Relaxed structures: Sc2Ag5Al

A uniaxial stress strained Sc2Ag5Al along [11-20]. Positive strain is tensile. Indices refer to the conventional cell of the ordered crystal (R-3m). On the cubic axes of the simpler crystal in which Al and Ag aren't told apart, [11-20] is of the type <110>. The atoms and the rest of the lattice relaxed, so that the only stress is the imposed one.

Sc2Ag5Al (R-3m), -1% uniaxial strain along [11-20], relaxed in PBE (VASP):
{"group": "C2/m", "cell": {"a": 8.206, "b": 4.654, "c": 8.212, "beta": 110.54}, "sites": [["Ag", "2a", 0, 0, 0], ["Ag", "4i", 0.1212, 0.5, 0.8636], ["Ag", "4i", 0.127, 0, 0.3834], ["Al", "2d", 0, 0.5, 0.5], ["Sc", "4i", 0.2477, 0.5, 0.2452]]}

Sc2Ag5Al (R-3m), -2% uniaxial strain along [11-20], relaxed in PBE (VASP):
{"group": "C2/m", "cell": {"a": 8.284, "b": 4.607, "c": 8.286, "beta": 111.87}, "sites": [["Ag", "2a", 0, 0, 0], ["Ag", "4i", 0.1214, 0.5, 0.864], ["Ag", "4i", 0.1262, 0, 0.3833], ["Al", "2d", 0, 0.5, 0.5], ["Sc", "4i", 0.247, 0.5, 0.2453]]}

Sc2Ag5Al (R-3m), -3% uniaxial strain along [11-20], relaxed in PBE (VASP):
{"group": "C2/m", "cell": {"a": 8.382, "b": 4.56, "c": 8.377, "beta": 113.54}, "sites": [["Ag", "2a", 0, 0, 0], ["Ag", "4i", 0.1218, 0.5, 0.8646], ["Ag", "4i", 0.1256, 0, 0.3828], ["Al", "2d", 0, 0.5, 0.5], ["Sc", "4i", 0.2462, 0.5, 0.2456]]}

Sc2Ag5Al (R-3m), -3% uniaxial strain along [11-20], other dimensions held, relaxed in PBE (VASP):
{"group": "C2/m", "cell": {"a": 8.143, "b": 4.56, "c": 8.149, "beta": 109.46}, "sites": [["Ag", "2a", 0, 0, 0], ["Ag", "4i", 0.1205, 0.5, 0.8646], ["Ag", "4i", 0.1252, 0, 0.3847], ["Al", "2d", 0, 0.5, 0.5], ["Sc", "4i", 0.2472, 0.5, 0.2451]]}
